CdSnGe2O4 (P4mm)

CdSnGe2O4 was modelled from MgZnO2 (P4/mmm; itself made from MgO by substitution) by making a 1 + 1 superlattice of Mg and Cd (001) planes, then rearranging the Mg and Zn atoms into a pattern of space group P4mm, then replacing Zn by Ge, then replacing Mg by Sn.

How was it computed?
rev-vdW-DF2: plane-wave DFT (VASP), gave the structure
HSE06@PBE: hybrid DFT (GPAW), at the rev-vdW-DF2 geometry

Computing times, on virtual CPUs of a shared server
Method | k-points | One run
rev-vdW-DF2 (VASP) | 12×12×3 | not given
LAK (VASP) | 12×12×3 | not given
HSE06@PBE (GPAW) | 7×7×2 | 6.1 min on 4 CPUs
One run is the wall time to compute the 8-atom cell from scratch, at fixed geometry with those k-points, plus any analysis of its bands, orbitals and charges, which differs between methods.

An atom moved by 1.3 Å as the cell relaxed, so its bonds may not be those that it was built with. A machine-learned potential finds that this structure, once disturbed, distorts and gains at least 204 meV per atom. The HSE06@PBE k-mesh misses a band edge, which was reached by a step of 0.41 eV along the rev-vdW-DF2 bands.

Where are the atoms?
data_CdSnGe2O4
_symmetry_space_group_name_H-M 'P4mm'
_symmetry_Int_Tables_number 99
_cell_length_a 3.26
_cell_length_b 3.26
_cell_length_c 11.415
_cell_angle_alpha 90
_cell_angle_beta 90
_cell_angle_gamma 90
loop_
_atom_site_label
_atom_site_fract_x
_atom_site_fract_y
_atom_site_fract_z
O1 0 0 0.3005
O2 0 0 0.8041
O3 0.5 0.5 0.9332
O4 0.5 0.5 0.4631
Cd1 0.5 0.5 0.2682
Ge1 0.5 0.5 0.7584
Sn1 0 0 0.9891
Ge2 0 0 0.4833

Cd has 5 O at 2.22 to 2.33 Å; Sn has 5 O at 2.11 to 2.39 Å; Ge has 5 O at 2.00 to 2.36 Å.

What does the calculation predict?
Band gap (eV): rev-vdW-DF2 gives 0.07, HSE06@PBE gives 0.29
Formation energy (eV/atom): rev-vdW-DF2 gives −1.074
Volume per atom (Å³): rev-vdW-DF2 gives 15.16

The rev-vdW-DF2 gap is so narrow that the bands may be crossed or inverted.